Relaxed structures: NbWIr6

In NbWIr6, every Ir atom was replaced by Co, Rh or Os. Each began in the structure of NbWIr6, and the atoms and the lattice relaxed within its symmetry.

NbWIr6 (P-3m1), relaxed in PBEsol (VASP):
{"group": "P-3m1", "cell": {"a": 5.511, "c": 8.806}, "sites": [["Ir", "6i", 0.1649, 0.3297, 0.8731], ["Ir", "6i", 0.1654, 0.3308, 0.3768], ["Nb", "2d", "1/3", "2/3", 0.1235], ["W", "2d", "1/3", "2/3", 0.6266]]}

NbWCo6 (P-3m1), held on the lattice of NbWIr6, spin-polarized, relaxed in PBEsol (VASP):
{"group": "P-3m1", "cell": {"a": 5.511, "c": 8.806}, "sites": [["Co", "6i", 0.1612, 0.3224, 0.8665], ["Co", "6i", 0.1631, 0.3262, 0.3813], ["Nb", "2d", "1/3", "2/3", 0.1238], ["W", "2d", "1/3", "2/3", 0.6277]]}
